Computed properties of Ba2LaAcO4I2 (Amm2)

This crystal was built from BaAcO2I (I4mm) by replacing 50% of the Ac by La in an ordered pattern.

We optimised the atoms and lattice with plane-wave r2SCAN in VASP, keeping the symmetry. We then ran the hybrid HSE06 (VASP) on the result. For comparison we relaxed it with PBEsol (VASP).

Computing times, on virtual CPUs of a shared AMD EPYC server
Method | k-points | One run
r2SCAN (VASP) | 4×4×4 | 4 min on 4 CPUs
PBEsol (VASP) | 4×4×4 | 3.3 min on 2 CPUs
mBJ (VASP) | 4×4×4 | 9.7 min on 2 CPUs
HSE06 (VASP) | 2×3×3 | 3.6 min on 16 CPUs
DD-RSH-CAM (VASP) | 2×3×3 | 4.8 min on 16 CPUs
One run is the wall time to compute the 10-atom cell from scratch, at fixed geometry with those k-points, plus any analysis of its bands, orbitals and charges, which differs between methods. One run of DD-RSH-CAM (VASP) leaves out the run for its permittivity.

Spin-orbit coupling is left out of the properties listed below, though the crystal holds Ac and I. The formation energy's elemental references include the I2 molecule.

The crystal is orthorhombic, Amm2 (No. 38), with a = 6.108 Å, b = 6.107 Å, c = 14.337 Å. Its sites are O 8f (0.247, 0.253, 0.0964); I 2b (1/2, 0, 0.8322), 2a (0, 0, 0.3319); Ba 2a (0, 0, 0.9992), 2b (1/2, 0, 0.4997); La 2a (0, 0, 0.6612); Ac 2b (1/2, 0, 0.1695). Ba has 4 I at 3.88 to 3.89 and 4 O at 2.57 Å; La has 4 I at 3.91 to 3.92 and 4 O at 2.33 Å.

At 0 K, PBEsol finds no imaginary vibration at the zone centre.

Band gap (eV): r2SCAN gives 3.93, HSE06 gives 4.59, PBEsol gives 3.38
Formation energy (eV/atom): r2SCAN gives −3.141, PBEsol gives −2.926
Volume per atom (Å³): r2SCAN gives 26.74, PBEsol gives 25.59
Bulk modulus (GPa): r2SCAN gives 36, PBEsol gives 37
Shear modulus (GPa): r2SCAN gives 18, PBEsol gives 19
Debye temperature from elasticity (K): r2SCAN gives 195, PBEsol gives 196

In r2SCAN the gap is indirect; the valence edge is mainly O p.